Relaxed structures: La6PtMg2

In La6PtMg2, a fraction x of the La atoms was replaced by Gd. Every composition used one cell of 9 atoms with 6 of these sites, and the atoms and the lattice relaxed.

La6PtMg2 (P-62m), relaxed in PBEsol (VASP):
{"group": "P-62m", "cell": {"a": 9.24, "c": 3.676}, "sites": [["La", "3f", 0, 0.3887, 0], ["La", "3g", 0, 0.7516, 0.5], ["Mg", "2d", "1/3", "2/3", 0.5], ["Pt", "1a", 0, 0, 0]]}
